Relaxed structures: BaNiSe2O8

One point defect at a time was put into BaNiSe2O8: O vacancy (4-fold site); O vacancy (3-fold site); O interstitial. The perfect cell has 36 atoms. Its lattice was held, and the atoms relaxed.

BaNiSe2O8 (R-3), spin-polarized, relaxed in HSE06:
{"group": "R-3", "cell": {"a": 5.011, "c": 22.997}, "sites": [["Ba", "3a", 0, 0, 0], ["Ni", "3b", 0, 0, 0.5], ["O", "6c", 0, 0, 0.311], ["O", "18f", 0.0108, 0.36, 0.887], ["Se", "6c", 0, 0, 0.2395]]}

BaNiSe2O8 (R-3), spin-polarized, relaxed in r2SCAN+rVV10:
{"group": "R-3", "cell": {"a": 4.973, "c": 22.231}, "sites": [["Ba", "3a", 0, 0, 0], ["Ni", "3b", 0, 0, 0.5], ["O", "6c", 0, 0, 0.315], ["O", "18f", 0.0078, 0.3518, 0.8876], ["Se", "6c", 0, 0, 0.2406]]}

A neutral O vacancy (4-fold site) in BaNiSe2O8 (R-3), 36-atom cell, spin-polarized, relaxed in HSE06:
35
Lattice="-2.5054 -1.4465 -7.6657 7.5162 4.3395 0 0 -8.679 0" pbc="T T T"
Ba 0.019 -5.613 -7.607
Ba 2.661 -1.506 -7.582
O 2.547 -4.303 -7.119
O 5.054 -0.015 -7.141
Se -0.07 -8.689 -5.747
Se 2.521 -4.322 -5.462
Se 5.029 0.001 -5.484
O 1.538 0.068 -5.239
O -0.853 -7.367 -5.068
O 1.745 -5.719 -5.106
O -0.738 -1.402 -5.086
O 4.314 -1.405 -5.05
O 4.151 1.33 -5.114
O -0.919 -4.257 -5.035
O 4.088 -4.278 -5.011
O 1.683 -2.985 -5.036
Ni 2.427 1.387 -3.954
Ni 5.082 -2.913 -3.795
Ni -0.01 -2.821 -3.836
O 3.381 -5.887 -2.694
O 3.234 -0.032 -2.713
O 0.862 -7.147 -2.633
O 0.739 -4.379 -2.587
O 5.847 1.555 -2.574
O 5.67 -4.415 -2.464
O 3.377 -2.735 -2.495
O 0.931 -1.517 -2.522
O 5.986 -1.549 -2.489
Se 4.917 2.837 -2.157
Se 0.072 -5.805 -2.141
Se 2.52 -1.382 -2.145
O 0.173 -5.841 -0.489
O 2.543 -1.242 -0.495
O 4.814 2.768 -0.503
Ba 7.366 4.238 -0.031

A neutral O vacancy (4-fold site) in BaNiSe2O8 (R-3), 36-atom cell, spin-polarized, relaxed in PBEsol:
35
Lattice="-2.4818 -1.4329 -7.4991 7.4453 4.2986 0 0 -8.5971 0" pbc="T T T"
Ba 0.014 -5.563 -7.455
Ba 2.637 -1.495 -7.443
O 2.509 -4.265 -7.019
O 4.999 -0.017 -7.038
Se -0.057 -8.606 -5.634
Se 4.98 -0.002 -5.358
Se 2.492 -4.282 -5.34
O 1.574 0.056 -5.105
O -0.859 -7.253 -4.967
O 1.694 -5.704 -4.988
O -0.761 -1.422 -4.982
O 4.097 1.362 -4.994
O -0.862 -4.229 -4.921
O 4.098 -4.245 -4.911
O 1.649 -2.908 -4.92
O 4.241 -1.431 -4.932
Ni 2.42 1.385 -3.858
Ni -0.009 -2.806 -3.751
Ni 5.022 -2.881 -3.715
O 0.866 -7.134 -2.59
O 3.298 -5.812 -2.627
O 3.242 0.008 -2.649
O 0.762 -4.3 -2.524
O 0.872 -1.491 -2.483
O 5.808 1.499 -2.528
O 5.652 -4.334 -2.431
O 3.359 -2.751 -2.446
O 5.886 -1.526 -2.448
Se 0.074 -5.757 -2.101
Se 4.875 -5.779 -2.115
Se 2.491 -1.368 -2.103
O 0.174 -5.804 -0.426
O 2.504 -1.23 -0.43
O 4.782 2.75 -0.439
Ba 7.299 4.2 -0.012

A neutral O vacancy (4-fold site) in BaNiSe2O8 (R-3), 36-atom cell, spin-polarized, relaxed in r2SCAN:
35
Lattice="-2.4964 -1.4413 -7.532 7.4891 4.3239 0 0 -8.6477 0" pbc="T T T"
Ba 0.01 -5.615 -7.486
Ba 2.633 -1.498 -7.477
O 5.021 -0.012 -7.057
O 2.522 -4.298 -7.046
Se -0.046 -8.655 -5.663
Se 2.506 -4.311 -5.381
Se 5.006 -0.001 -5.391
O 1.562 0.051 -5.114
O -0.846 -7.315 -5.002
O 1.722 -5.715 -5.009
O -0.897 -4.255 -4.951
O 1.672 -2.953 -4.956
O -0.753 -1.404 -5.014
O 4.275 -1.413 -4.959
O 4.138 1.348 -5.009
O 4.093 -4.273 -4.945
Ni 2.432 1.391 -3.864
Ni -0.01 -2.817 -3.775
Ni 5.057 -2.901 -3.743
O 0.858 -7.146 -2.579
O 3.349 -5.846 -2.622
O 3.248 -0.013 -2.628
O 0.751 -4.349 -2.536
O 3.367 -2.749 -2.468
O 0.909 -1.497 -2.495
O 5.941 -1.532 -2.463
O 5.829 1.532 -2.531
O 5.678 -4.382 -2.443
Se 0.065 -5.785 -2.101
Se 4.911 -5.809 -2.112
Se 2.509 -1.385 -2.103
O 0.153 -5.823 -0.437
O 2.521 -1.269 -0.441
O 4.822 2.776 -0.448
Ba 7.359 4.237 -0.007

A neutral O vacancy (4-fold site) in BaNiSe2O8 (R-3), 36-atom cell, spin-polarized, relaxed in r2SCAN+rVV10:
35
Lattice="-2.4865 -1.4356 -7.4102 7.4596 4.3068 0 0 -8.6136 0" pbc="T T T"
Ba 0.005 -5.609 -7.37
Ba 2.609 -1.488 -7.367
Ba 4.858 2.795 -7.407
O 2.507 -4.287 -6.974
O 4.995 -0.01 -6.982
Se -0.036 -8.62 -5.594
Se 2.493 -4.295 -5.311
Se 4.984 -0.001 -5.318
O 1.566 0.034 -5.026
O -0.832 -7.273 -4.94
O 1.701 -5.693 -4.93
O 4.084 -4.269 -4.879
O -0.887 -4.248 -4.88
O 1.671 -2.93 -4.886
O -0.764 -1.395 -4.95
O 4.243 -1.409 -4.885
O 4.128 1.355 -4.929
Ni 2.426 1.387 -3.795
Ni 5.037 -2.89 -3.691
Ni -0.01 -2.806 -3.718
O 3.326 -5.81 -2.56
O 3.252 -0.008 -2.562
O 0.849 -7.131 -2.523
O 0.76 -4.33 -2.487
O 0.9 -1.477 -2.454
O 5.799 1.515 -2.486
O 5.673 -4.363 -2.407
O 3.349 -2.75 -2.43
O 5.909 -1.513 -2.425
Se 0.061 -5.762 -2.055
Se 4.895 -5.782 -2.065
Se 2.5 -1.383 -2.056
O 0.143 -5.799 -0.393
O 2.507 -1.277 -0.395
O 4.814 2.773 -0.402

A neutral O vacancy (3-fold site) in BaNiSe2O8 (R-3), 36-atom cell, spin-polarized, relaxed in HSE06:
35
Lattice="-2.5054 -1.4465 -7.6657 7.5162 4.3395 0 0 -8.679 0" pbc="T T T"
Ba -0.158 -5.719 -7.529
Ba 5.015 2.746 -7.411
O 0.001 -8.656 -7.157
O 2.501 -4.289 -7.173
O 4.8 -0.423 -6.894
Se 0.026 -8.638 -5.516
Se 2.519 -4.238 -5.534
O -0.92 -4.091 -5.236
Se 4.948 -0.132 -5.237
O -0.848 -7.309 -5.071
O 4.112 -4.114 -5.126
O 1.695 -2.896 -5.092
O 1.602 0.121 -5.09
O 4.177 1.368 -5.113
O 1.816 -5.628 -5.043
O -0.733 -1.328 -5.046
Ni 2.568 -7.168 -3.887
Ni -0.018 -2.9 -3.889
Ni 5.089 -2.988 -3.737
O 0.892 -7.117 -2.72
O 3.366 -2.759 -2.659
O 0.916 -1.534 -2.663
O 5.975 -1.538 -2.656
O 3.466 -5.815 -2.601
O 0.702 -4.38 -2.575
O 3.238 -0.068 -2.645
O 5.85 1.55 -2.597
O 5.796 -4.403 -2.546
Se 0.044 -5.831 -2.192
Se 2.479 -1.456 -2.208
Se 5.028 2.89 -2.126
O 0.023 -5.909 -0.556
O 2.444 -1.473 -0.56
O 5.043 2.861 -0.486
Ba 4.996 0 -0.181

A neutral O vacancy (3-fold site) in BaNiSe2O8 (R-3), 36-atom cell, spin-polarized, relaxed in PBEsol:
35
Lattice="-2.4818 -1.4329 -7.4991 7.4453 4.2986 0 0 -8.5971 0" pbc="T T T"
Ba -0.132 -5.674 -7.387
Ba 4.966 2.721 -7.285
O 0 -8.584 -7.062
O 2.462 -4.263 -7.072
O 4.773 -0.411 -6.785
Se 0.029 -8.566 -5.4
Se 2.489 -4.212 -5.412
O -0.861 -4.07 -5.109
Se 4.907 -0.144 -5.105
O -0.849 -7.199 -4.961
O 4.12 -4.083 -5.028
O 1.662 -2.835 -4.968
O 1.642 0.104 -4.988
O 4.135 1.389 -4.981
O 1.762 -5.628 -4.93
O -0.757 -1.36 -4.932
Ni 2.535 -7.111 -3.799
Ni -0.012 -2.869 -3.791
Ni 5.029 -2.928 -3.684
O 0.892 -7.106 -2.646
O 3.377 -5.75 -2.558
O 3.345 -2.781 -2.599
O 0.855 -1.503 -2.587
O 5.867 -1.496 -2.606
O 3.245 -0.035 -2.604
O 0.726 -4.303 -2.51
O 5.762 -4.31 -2.503
O 5.813 1.501 -2.546
Se 2.456 -1.438 -2.155
Se 0.039 -5.778 -2.137
Se 4.972 -5.725 -2.091
O 0.006 -5.858 -0.48
O 2.431 -1.447 -0.486
O 4.987 2.845 -0.429
Ba 4.944 -0.002 -0.163

A neutral O vacancy (3-fold site) in BaNiSe2O8 (R-3), 36-atom cell, spin-polarized, relaxed in r2SCAN:
35
Lattice="-2.4964 -1.4413 -7.532 7.4891 4.3239 0 0 -8.6477 0" pbc="T T T"
Ba -0.114 -5.71 -7.436
Ba 4.996 2.731 -7.341
O -0.008 -8.641 -7.082
O 2.484 -4.291 -7.095
O 4.814 -0.351 -6.849
Se 0.022 -8.618 -5.432
Se 2.507 -4.239 -5.447
Se 4.935 -0.132 -5.169
O -0.889 -4.099 -5.127
O -0.842 -7.266 -4.987
O 1.785 -5.635 -4.957
O 4.117 -4.116 -5.048
O 1.687 -2.876 -5.004
O -0.748 -1.344 -4.951
O 1.618 0.104 -5.018
O 4.168 1.382 -5.006
Ni 2.549 -7.152 -3.816
Ni -0.015 -2.89 -3.807
Ni 5.066 -2.96 -3.69
O 0.884 -7.122 -2.643
O 3.421 -5.78 -2.563
O 3.355 -2.774 -2.607
O 0.893 -1.515 -2.591
O 5.928 -1.515 -2.605
O 3.249 -0.056 -2.606
O 0.719 -4.355 -2.515
O 5.782 -4.365 -2.496
O 5.833 1.534 -2.537
Se 2.477 -1.447 -2.156
Se 0.036 -5.811 -2.132
Se 4.996 -5.761 -2.084
O 0.004 -5.886 -0.488
O 2.459 -1.457 -0.5
O 4.992 2.865 -0.433
Ba 4.974 0 -0.149

A neutral O vacancy (3-fold site) in BaNiSe2O8 (R-3), 36-atom cell, spin-polarized, relaxed in r2SCAN+rVV10:
35
Lattice="-2.4865 -1.4356 -7.4102 7.4596 4.3068 0 0 -8.6136 0" pbc="T T T"
Ba -0.099 -5.69 -7.335
Ba 4.977 2.719 -7.254
O -0.011 -8.611 -7.012
O 2.47 -4.281 -7.023
O 4.81 -0.312 -6.789
Se 0.019 -8.588 -5.363
Se 2.496 -4.229 -5.376
Se 4.916 -0.132 -5.104
O -0.875 -4.104 -5.038
O 4.107 -4.118 -4.977
O -0.832 -7.227 -4.917
O 1.759 -5.619 -4.886
O 1.689 -2.858 -4.932
O -0.758 -1.344 -4.879
O 1.618 0.088 -4.95
O 4.16 1.385 -4.921
Ni 2.534 -7.128 -3.753
Ni -0.013 -2.878 -3.739
Ni 5.042 -2.94 -3.638
O 0.871 -7.11 -2.579
O 3.335 -2.776 -2.557
O 5.895 -1.495 -2.554
O 3.252 -0.055 -2.563
O 3.395 -5.743 -2.515
O 0.731 -4.34 -2.46
O 0.883 -1.496 -2.532
O 5.804 1.521 -2.482
O 5.768 -4.344 -2.448
Se 0.031 -5.788 -2.076
Se 2.471 -1.439 -2.105
Se 4.971 -5.736 -2.036
O 2.46 -1.447 -0.452
O -0.006 -5.862 -0.433
O 4.96 2.86 -0.387
Ba 4.954 0.003 -0.129

A neutral O interstitial in BaNiSe2O8 (R-3), 36-atom cell, spin-polarized, relaxed in HSE06:
37
Lattice="-2.5054 -1.4465 -7.6657 7.5162 4.3395 0 0 -8.679 0" pbc="T T T"
Ba 2.498 -1.529 -7.502
O 5.006 0.11 -7.261
O -0.133 -8.576 -7.197
O 2.555 -4.341 -7.114
Se -0.073 -8.645 -5.556
Se 5.016 0.088 -5.619
Se 2.525 -4.321 -5.466
O -0.918 -4.206 -5.192
O -0.725 -1.415 -5.159
O 4.288 -1.328 -5.208
O 1.524 0.096 -5.164
O 1.743 -5.699 -5.06
O 1.655 -2.973 -5.107
O 4.152 1.386 -5.122
O -0.878 -7.334 -5.014
O 4.073 -4.219 -4.969
Ni 2.437 -7.221 -3.92
Ni 0.013 -2.888 -3.892
Ni 4.986 -2.692 -3.802
O 5.959 -1.248 -2.761
O 3.436 -5.872 -2.662
O 6.047 -4.893 -2.677
O 3.279 -2.677 -2.689
O 3.159 0.032 -2.68
O 0.817 -7.032 -2.63
O 0.807 -4.321 -2.643
O 0.88 -1.47 -2.624
O 5.786 1.278 -2.606
Se -0.02 -5.679 -2.229
O 5.58 -3.661 -2.169
Se 2.455 -1.362 -2.207
Se 4.954 2.579 -2.136
O -0.075 -5.685 -0.584
O 2.514 -1.365 -0.562
O 4.916 2.734 -0.516
Ba 7.45 -4.224 -0.172
Ba 2.528 -4.25 -0.111

A neutral O interstitial in BaNiSe2O8 (R-3), 36-atom cell, spin-polarized, relaxed in PBEsol:
37
Lattice="-2.4818 -1.4329 -7.4991 7.4453 4.2986 0 0 -8.5971 0" pbc="T T T"
Ba 2.458 -1.515 -7.379
O 4.937 0.107 -7.17
O -0.105 -8.515 -7.102
O 2.524 -4.29 -7.011
Se 4.952 0.087 -5.507
Se -0.068 -8.564 -5.438
Se 2.498 -4.277 -5.342
O -0.876 -4.177 -5.092
O -0.756 -1.438 -5.052
O 4.193 -1.344 -5.1
O 1.692 -5.686 -4.96
O 1.617 -2.899 -4.985
O 1.556 0.082 -5.031
O 4.093 1.426 -5.007
O -0.886 -7.205 -4.937
O 4.08 -4.183 -4.85
Ni 2.419 -7.153 -3.827
Ni 0.002 -2.867 -3.805
Ni 4.937 -2.65 -3.731
O 5.853 -1.212 -2.708
O 0.83 -7.029 -2.584
O 3.331 -5.82 -2.594
O 6.053 -4.799 -2.626
O 0.827 -4.264 -2.596
O 3.28 -2.712 -2.613
O 0.835 -1.469 -2.574
O 3.174 0.048 -2.611
O 5.763 1.243 -2.545
Se -0.02 -5.646 -2.182
O 5.596 -3.562 -2.146
Se 2.436 -1.369 -2.147
Se 4.895 2.562 -2.089
O -0.065 -5.651 -0.516
O 2.477 -1.365 -0.48
O 4.86 2.765 -0.45
Ba 2.49 -4.222 -0.069
Ba 7.388 -4.199 -0.126

A neutral O interstitial in BaNiSe2O8 (R-3), 36-atom cell, spin-polarized, relaxed in r2SCAN:
37
Lattice="-2.4964 -1.4413 -7.532 7.4891 4.3239 0 0 -8.6477 0" pbc="T T T"
Ba 2.472 -1.523 -7.426
O 4.971 0.094 -7.183
O -0.086 -8.558 -7.129
O 2.535 -4.314 -7.03
Se -0.06 -8.616 -5.478
Se 4.986 0.081 -5.533
Se 2.511 -4.299 -5.373
O -0.905 -4.206 -5.11
O -0.737 -1.428 -5.098
O 4.237 -1.333 -5.11
O 1.544 0.083 -5.058
O -0.88 -7.284 -4.964
O 1.719 -5.693 -4.98
O 1.641 -2.939 -5.007
O 4.132 1.406 -5.039
O 4.078 -4.211 -4.884
Ni 2.433 -7.193 -3.843
Ni 0.001 -2.881 -3.822
Ni 4.967 -2.671 -3.74
O 6.047 -4.857 -2.673
O 5.917 -1.228 -2.691
O 0.816 -7.038 -2.591
O 3.392 -5.843 -2.597
O 0.818 -4.3 -2.593
O 3.273 -2.693 -2.626
O 0.854 -1.462 -2.581
O 3.17 0.037 -2.607
O 5.768 1.267 -2.56
Se -0.015 -5.67 -2.175
Se 2.439 -1.367 -2.15
O 5.586 -3.617 -2.138
Se 4.936 2.587 -2.097
O -0.055 -5.682 -0.521
O 2.481 -1.372 -0.496
O 4.922 2.775 -0.471
Ba 2.52 -4.246 -0.081
Ba 7.429 -4.225 -0.121

A neutral O interstitial in BaNiSe2O8 (R-3), 36-atom cell, spin-polarized, relaxed in r2SCAN+rVV10:
37
Lattice="-2.4865 -1.4356 -7.4102 7.4596 4.3068 0 0 -8.6136 0" pbc="T T T"
Ba 2.457 -1.518 -7.333
O -0.065 -8.527 -7.062
O 4.948 0.085 -7.11
O 2.515 -4.289 -6.949
Se 4.962 0.078 -5.462
Se -0.053 -8.583 -5.411
Se 2.497 -4.278 -5.295
O -0.899 -4.204 -5.036
O -0.744 -1.426 -5.039
O 4.199 -1.327 -5.032
O 1.548 0.07 -4.979
O 4.121 1.414 -4.97
O -0.872 -7.244 -4.908
O 1.699 -5.671 -4.906
O 1.639 -2.913 -4.921
O 4.069 -4.205 -4.813
Ni 2.428 -7.165 -3.778
Ni -0.006 -2.87 -3.757
Ni 4.943 -2.656 -3.684
O 6.026 -4.833 -2.652
O 3.255 -2.697 -2.567
O 5.886 -1.216 -2.629
O 0.808 -7.027 -2.544
O 3.367 -5.808 -2.54
O 0.823 -4.286 -2.539
O 0.843 -1.445 -2.532
O 3.175 0.033 -2.548
O 5.737 1.259 -2.515
Se -0.013 -5.654 -2.121
O 5.574 -3.598 -2.096
Se 2.426 -1.365 -2.096
Se 4.917 2.589 -2.054
O -0.048 -5.669 -0.468
O 2.462 -1.37 -0.443
O 4.92 2.788 -0.429
Ba 2.515 -4.233 -0.073
Ba 7.402 -4.213 -0.095
